Ca2Au2Ga3Al (Cm)

The starting structure is a calculated one from the Open Quantum Materials Database.

Method
Structure relaxed by r2SCAN in the program VASP. Relaxed separately: the machine-learned potential SevenNet-0.

Computing times, on virtual CPUs of a shared Intel Xeon server
Method | k-points | One run
r2SCAN (VASP) | 9×9×5 | not given
r2SCAN (GPAW) | 9×9×5 | 7.6 min on 8 CPUs
SCAN (VASP) | 9×9×5 | not given
HLE17 (VASP) | 9×9×5 | not given
SevenNet-0 | n/a | under 1 s on 1 CPU
One run is the wall time to compute the 8-atom cell from scratch, at fixed geometry with those k-points, plus any analysis of its bands, orbitals and charges, which differs between methods.

The density of states is a broadened average over interpolated bands, and can be 20% or more from the value at the Fermi level itself. The k-mesh alone can make changes of about 3% in the density of states, so its trend here is hardly resolved.

Properties
Property | Method and value
Formation energy (eV/atom) | r2SCAN gives −0.632, SevenNet-0 gives −0.597
Volume per atom (Å³) | r2SCAN gives 19.61, SevenNet-0 gives 20.38
Bulk modulus (GPa) | SevenNet-0 gives 64
Density of states at E_F (states/eV per atom) | r2SCAN gives 0.28

It has no band gap in r2SCAN.

Stability
At 0 K, SevenNet-0 finds no imaginary vibration in a supercell of 64 atoms.

Structure
data_Ca2Au2Ga3Al
_symmetry_space_group_name_H-M 'Cm'
_symmetry_Int_Tables_number 8
_cell_length_a 10.328
_cell_length_b 4.465
_cell_length_c 6.804
_cell_angle_alpha 90
_cell_angle_beta 90.4
_cell_angle_gamma 90
loop_
_atom_site_label
_atom_site_fract_x
_atom_site_fract_y
_atom_site_fract_z
Al1 0.7175 0 0.1943
Ca1 0.998 0 0.9991
Ca2 0.1667 0 0.5079
Ga1 0.4562 0 0.6955
Ga2 0.459 0 0.3083
Ga3 0.7089 0 0.8077
Au1 0.2859 0 0.0058
Au2 0.8743 0 0.5026